Relaxed structures: Mg2SiO4

The amount of Cd in Mg2SiO4 was varied, by putting it in place of one Si atom in cells of 56 and 28 atoms. In each cell the atoms and the lattice relaxed.

Cd substituting for Si in Mg2SiO4 (Fd-3m), 12.5% Cd, spin-polarized, relaxed in r2SCAN:
{"group": "P-43m", "cell": {"a": 8.158}, "sites": [["Cd", "1a", 0, 0, 0], ["Mg", "4e", 0.3752, 0.3752, 0.3752], ["Mg", "12i", 0.1287, 0.1287, 0.3824], ["O", "4e", 0.1471, 0.1471, 0.1471], ["O", "4e", 0.368, 0.368, 0.632], ["O", "12i", 0.1207, 0.3845, 0.3845], ["O", "12i", 0.1307, 0.1307, 0.633], ["Si", "3c", 0, 0.5, 0.5], ["Si", "4e", 0.2492, 0.2492, 0.7508]]}

Cd substituting for Si in Mg2SiO4 (Fd-3m), 12.5% Cd, spin-polarized, relaxed in PBEsol:
{"group": "P-43m", "cell": {"a": 8.174}, "sites": [["Cd", "1a", 0, 0, 0], ["Mg", "4e", 0.3752, 0.3752, 0.3752], ["Mg", "12i", 0.1287, 0.1287, 0.3821], ["O", "4e", 0.1464, 0.1464, 0.1464], ["O", "4e", 0.3683, 0.3683, 0.6317], ["O", "12i", 0.121, 0.3843, 0.3843], ["O", "12i", 0.1304, 0.1304, 0.6327], ["Si", "3c", 0, 0.5, 0.5], ["Si", "4e", 0.2492, 0.2492, 0.7508]]}

Cd substituting for Si in Mg2SiO4 (Fd-3m), 12.5% Cd, spin-polarized, relaxed in r2SCAN+rVV10:
{"group": "P-43m", "cell": {"a": 8.14}, "sites": [["Cd", "1a", 0, 0, 0], ["Mg", "4e", 0.3752, 0.3752, 0.3752], ["Mg", "12i", 0.1286, 0.1286, 0.3825], ["O", "4e", 0.1469, 0.1469, 0.1469], ["O", "4e", 0.3681, 0.3681, 0.6319], ["O", "12i", 0.1208, 0.3843, 0.3843], ["O", "12i", 0.1304, 0.1304, 0.6329], ["Si", "3c", 0, 0.5, 0.5], ["Si", "4e", 0.2492, 0.2492, 0.7509]]}

Cd substituting for Si in Mg2SiO4 (Fd-3m), 25% Cd, spin-polarized, relaxed in r2SCAN:
{"group": "P-4m2", "cell": {"a": 5.818, "c": 8.318}, "sites": [["Cd", "1a", 0, 0, 0], ["Mg", "4j", 0, 0.2612, 0.6148], ["Mg", "4k", 0.2649, 0.5, 0.8608], ["O", "4j", 0, 0.2615, 0.363], ["O", "4j", 0, 0.2948, 0.8495], ["O", "4k", 0.2347, 0.5, 0.1309], ["O", "4k", 0.2656, 0.5, 0.6108], ["Si", "1c", 0.5, 0.5, 0.5], ["Si", "2g", 0, 0.5, 0.2472]]}

Cd substituting for Si in Mg2SiO4 (Fd-3m), 25% Cd, spin-polarized, relaxed in PBEsol:
{"group": "P-4m2", "cell": {"a": 5.826, "c": 8.322}, "sites": [["Cd", "1a", 0, 0, 0], ["Mg", "4j", 0, 0.2605, 0.6154], ["Mg", "4k", 0.2629, 0.5, 0.8623], ["O", "4j", 0, 0.2615, 0.3636], ["O", "4j", 0, 0.2908, 0.8502], ["O", "4k", 0.2353, 0.5, 0.1302], ["O", "4k", 0.2648, 0.5, 0.6114], ["Si", "1c", 0.5, 0.5, 0.5], ["Si", "2g", 0, 0.5, 0.2468]]}

Cd substituting for Si in Mg2SiO4 (Fd-3m), 25% Cd, spin-polarized, relaxed in r2SCAN+rVV10:
{"group": "P-4m2", "cell": {"a": 5.805, "c": 8.291}, "sites": [["Cd", "1a", 0, 0, 0], ["Mg", "4j", 0, 0.261, 0.6148], ["Mg", "4k", 0.2649, 0.5, 0.8614], ["O", "4j", 0, 0.2611, 0.3629], ["O", "4j", 0, 0.2946, 0.8499], ["O", "4k", 0.235, 0.5, 0.1303], ["O", "4k", 0.2652, 0.5, 0.6111], ["Si", "1c", 0.5, 0.5, 0.5], ["Si", "2g", 0, 0.5, 0.2469]]}
